Crystal record: NbRu3Ge2 (P4/mmm)

The starting structure is a calculated one from the Alexandria database (agm005770829).

The geometry is from r2SCAN (our DFT code, 500 eV cutoff) under symmetry constraints. Single-point runs followed with the hybrid HSE06 (our DFT code). Values from PBEsol (our DFT code) and the machine-learned potential MACE-MPA-0 follow a separate relaxation.

Computing times, on virtual CPUs of a shared AMD EPYC server
Method | k-points | One run
r2SCAN (our DFT code) | 12×12×4 | 38 s on 1 CPU
r2SCAN (GPAW) | 12×12×4 | not given
PBEsol (our DFT code) | 12×12×4 | 28 s on 1 CPU
TASK (VASP) | 12×12×4 | not given
r2SCAN+D3(BJ)+SOC (our DFT code) | 12×12×4 | 77 s on 1 CPU
HSE06 (our DFT code) | 11×11×4 | 45 s on 6 CPUs
MACE-MPA-0 | n/a | under 1 s on 1 CPU
One run is the wall time to compute the 6-atom cell from scratch, at fixed geometry with those k-points, plus any analysis of its bands, orbitals and charges, which differs between methods.

HSE06 tends to make a metal's bands too wide and its moments too large, so a GGA is often nearer to measurement. The density of states is a broadened average over interpolated bands, and can be 20% or more from the value at the Fermi level itself.

data_NbRu3Ge2
_symmetry_space_group_name_H-M 'P4/mmm'
_symmetry_Int_Tables_number 123
_cell_length_a 3.005
_cell_length_b 3.005
_cell_length_c 9.492
_cell_angle_alpha 90
_cell_angle_beta 90
_cell_angle_gamma 90
loop_
_atom_site_label
_atom_site_fract_x
_atom_site_fract_y
_atom_site_fract_z
Ge1 0 0 0.3383
Nb1 0 0 0
Ru1 0.5 0.5 0.5
Ru2 0.5 0.5 0.1873

At 0 K, PBEsol finds no imaginary vibration at the zone centre.

Property | r2SCAN | HSE06 | PBEsol | MACE-MPA-0
Formation energy (eV/atom) | −0.257 | n/a | −0.290 | −0.280
Volume per atom (Å³) | 14.29 | n/a | 14.10 | 14.58
Bulk modulus (GPa) | n/a | n/a | 247 | 247
Density of states at E_F (states/eV per atom) | 0.55 | 0.46 | 0.56 | n/a
Shear modulus (GPa) | n/a | n/a | 84 | 77
Debye temperature from elasticity (K) | n/a | n/a | 390 | 376
Highest phonon at Γ (cm⁻¹) | n/a | n/a | 259 | 226

It has no band gap in r2SCAN, and the states at the Fermi level are mainly Ru d and Nb d. It has none in HSE06 either.